Trigonal Nb6CN2 from first principles

This crystal was modelled from Ta6CN2 (P312; itself made from Ta2N by substitution) by replacing Ta by Nb, then rearranging the C and N atoms into a pattern of space group P-31c.

PBEsol: plane-wave DFT (VASP), gave the structure
MACE-MPA-0: machine-learned potential, relaxed for itself

Computing times, on virtual CPUs of a shared server
Method | k-points | One run
PBEsol (VASP) | 7×7×3 | 2.3 min on 6 CPUs
MACE-MPA-0 | n/a | 1.3 s on 1 CPU
One run is the wall time to compute the 18-atom cell from scratch, at fixed geometry with those k-points, plus any analysis of its bands, orbitals and charges, which differs between methods.

The density of states is a broadened average over interpolated bands, and can be 20% or more from the value at the Fermi level itself. The formation energy's elemental references include diamond-cubic C. The k-mesh alone can make changes of about 3% in the density of states, so its trend here is hardly resolved.

Method | Formation energy (eV/atom) | Volume per atom (Å³) | Bulk modulus (GPa) | Density of states within 0.4 eV of E_F (states/eV per atom)
PBEsol | −0.949 | 13.32 | n/a | 0.37
MACE-MPA-0 | −0.744 | 13.92 | 252 | n/a

It has no band gap in PBEsol, and the states at the Fermi level are mainly Nb d.

At 0 K, MACE-MPA-0 finds no imaginary vibration in a supercell of 72 atoms.

The crystal is trigonal, P-31c (No. 163), with a = 5.300 Å, c = 9.857 Å. Its sites are C 2c (1/3, 2/3, 1/4); N 2d (2/3, 1/3, 1/4), 2b (0, 0, 0); Nb 12i (0.3363, 0.0019, 0.376).